Relaxed structures: Ru3Ir5

One point defect at a time was put into Ru3Ir5: Ru vacancy (site 1 of 3); Ru vacancy (site 2 of 3); Ru-on-Ir antisite (site 3 of 3). The perfect cell has 32 atoms. Its lattice was held, and the atoms relaxed.

Ru3Ir5 (Amm2), relaxed in PBEsol (VASP):
{"group": "Amm2", "cell": {"a": 4.327, "b": 5.427, "c": 9.407}, "sites": [["Ir", "2a", 0, 0, 0.3323], ["Ir", "4d", 0, 0.2494, 0.5838], ["Ir", "4e", 0.5, 0.2488, 0.9166], ["Ru", "2a", 0, 0, 0.8325], ["Ru", "2b", 0.5, 0, 0.1669], ["Ru", "2b", 0.5, 0, 0.6675]]}

A neutral Ru vacancy (site 1 of 3) in Ru3Ir5 (Amm2), 32-atom cell, relaxed in r2SCAN (VASP):
{"group": "Cmm2", "cell": {"a": 8.695, "b": 10.912, "c": 9.461}, "sites": [["Ir", "4c", 0.25, 0.25, 0.8344], ["Ir", "4d", 0.2479, 0.5, 0.3295], ["Ir", "4e", 0, 0.1241, 0.9158], ["Ir", "4e", 0, 0.1261, 0.4169], ["Ir", "4e", 0, 0.3748, 0.4139], ["Ir", "4e", 0, 0.3765, 0.9183], ["Ir", "8f", 0.2486, 0.3766, 0.0854], ["Ir", "8f", 0.2496, 0.3756, 0.5837], ["Ru", "2a", 0, 0, 0.1655], ["Ru", "2a", 0, 0, 0.6667], ["Ru", "2b", 0, 0.5, 0.6672], ["Ru", "4c", 0.25, 0.25, 0.3302], ["Ru", "4d", 0.2481, 0.5, 0.8351], ["Ru", "4e", 0, 0.25, 0.1682], ["Ru", "4e", 0, 0.2505, 0.6663]]}

A neutral Ru vacancy (site 1 of 3) in Ru3Ir5 (Amm2), 32-atom cell, relaxed in PBEsol (VASP):
{"group": "Cmm2", "cell": {"a": 8.654, "b": 10.854, "c": 9.407}, "sites": [["Ir", "4c", 0.25, 0.25, 0.8342], ["Ir", "4d", 0.2479, 0.5, 0.3296], ["Ir", "4e", 0, 0.1241, 0.9159], ["Ir", "4e", 0, 0.1261, 0.4168], ["Ir", "4e", 0, 0.3747, 0.414], ["Ir", "4e", 0, 0.3766, 0.9183], ["Ir", "8f", 0.2487, 0.3765, 0.0855], ["Ir", "8f", 0.2497, 0.3756, 0.5838], ["Ru", "2a", 0, 0, 0.1655], ["Ru", "2a", 0, 0, 0.6667], ["Ru", "2b", 0, 0.5, 0.6672], ["Ru", "4c", 0.25, 0.25, 0.3304], ["Ru", "4d", 0.2483, 0.5, 0.835], ["Ru", "4e", 0, 0.2501, 0.1681], ["Ru", "4e", 0, 0.2506, 0.6663]]}

A neutral Ru vacancy (site 2 of 3) in Ru3Ir5 (Amm2), 32-atom cell, relaxed in r2SCAN (VASP):
{"group": "Cmm2", "cell": {"a": 8.695, "b": 10.912, "c": 9.461}, "sites": [["Ir", "4c", 0.25, 0.25, 0.8301], ["Ir", "4d", 0.2481, 0.5, 0.3356], ["Ir", "4e", 0, 0.1251, 0.9168], ["Ir", "4e", 0, 0.1255, 0.4151], ["Ir", "4e", 0, 0.375, 0.4181], ["Ir", "4e", 0, 0.3758, 0.9147], ["Ir", "8f", 0.2496, 0.3765, 0.5852], ["Ir", "8f", 0.2499, 0.3751, 0.084], ["Ru", "2a", 0, 0, 0.1669], ["Ru", "2a", 0, 0, 0.6656], ["Ru", "2b", 0, 0.5, 0.1663], ["Ru", "4c", 0.25, 0.25, 0.3338], ["Ru", "4d", 0.2496, 0.5, 0.8296], ["Ru", "4e", 0, 0.2508, 0.6675], ["Ru", "4e", 0, 0.2509, 0.1672]]}

A neutral Ru vacancy (site 2 of 3) in Ru3Ir5 (Amm2), 32-atom cell, relaxed in PBEsol (VASP):
{"group": "Cmm2", "cell": {"a": 8.654, "b": 10.854, "c": 9.407}, "sites": [["Ir", "4c", 0.25, 0.25, 0.8303], ["Ir", "4d", 0.2483, 0.5, 0.3353], ["Ir", "4e", 0, 0.1249, 0.9167], ["Ir", "4e", 0, 0.1256, 0.4153], ["Ir", "4e", 0, 0.3751, 0.4181], ["Ir", "4e", 0, 0.3758, 0.9147], ["Ir", "8f", 0.2495, 0.3765, 0.5853], ["Ir", "8f", 0.2499, 0.375, 0.084], ["Ru", "2a", 0, 0, 0.1668], ["Ru", "2a", 0, 0, 0.6658], ["Ru", "2b", 0, 0.5, 0.1663], ["Ru", "4c", 0.25, 0.25, 0.3337], ["Ru", "4d", 0.2494, 0.5, 0.8297], ["Ru", "4e", 0, 0.2508, 0.6674], ["Ru", "4e", 0, 0.2509, 0.1672]]}

A neutral Ru-on-Ir antisite (site 3 of 3) in Ru3Ir5 (Amm2), 32-atom cell, relaxed in r2SCAN (VASP):
{"group": "Cmm2", "cell": {"a": 8.695, "b": 10.912, "c": 9.461}, "sites": [["Ir", "2a", 0, 0, 0.3322], ["Ir", "4e", 0, 0.1248, 0.5834], ["Ir", "4e", 0, 0.1252, 0.0837], ["Ir", "4e", 0, 0.2494, 0.8323], ["Ir", "4e", 0, 0.3752, 0.0846], ["Ir", "4e", 0, 0.3756, 0.5829], ["Ir", "8f", 0.2489, 0.3748, 0.4164], ["Ir", "8f", 0.2496, 0.3755, 0.9168], ["Ru", "2a", 0, 0, 0.8327], ["Ru", "2b", 0, 0.5, 0.3323], ["Ru", "2b", 0, 0.5, 0.8322], ["Ru", "4c", 0.25, 0.25, 0.1679], ["Ru", "4c", 0.25, 0.25, 0.6665], ["Ru", "4d", 0.2487, 0.5, 0.1677], ["Ru", "4d", 0.2497, 0.5, 0.6674], ["Ru", "4e", 0, 0.2505, 0.3325]]}

A neutral Ru-on-Ir antisite (site 3 of 3) in Ru3Ir5 (Amm2), 32-atom cell, relaxed in PBEsol (VASP):
{"group": "Cmm2", "cell": {"a": 8.654, "b": 10.854, "c": 9.407}, "sites": [["Ir", "2a", 0, 0, 0.3322], ["Ir", "4e", 0, 0.1248, 0.5835], ["Ir", "4e", 0, 0.1252, 0.0838], ["Ir", "4e", 0, 0.2495, 0.8323], ["Ir", "4e", 0, 0.3752, 0.0847], ["Ir", "4e", 0, 0.3756, 0.583], ["Ir", "8f", 0.2489, 0.3747, 0.4163], ["Ir", "8f", 0.2496, 0.3756, 0.9168], ["Ru", "2a", 0, 0, 0.8327], ["Ru", "2b", 0, 0.5, 0.3323], ["Ru", "2b", 0, 0.5, 0.8323], ["Ru", "4c", 0.25, 0.25, 0.1678], ["Ru", "4c", 0.25, 0.25, 0.6665], ["Ru", "4d", 0.2488, 0.5, 0.1676], ["Ru", "4d", 0.2498, 0.5, 0.6673], ["Ru", "4e", 0, 0.2505, 0.3325]]}
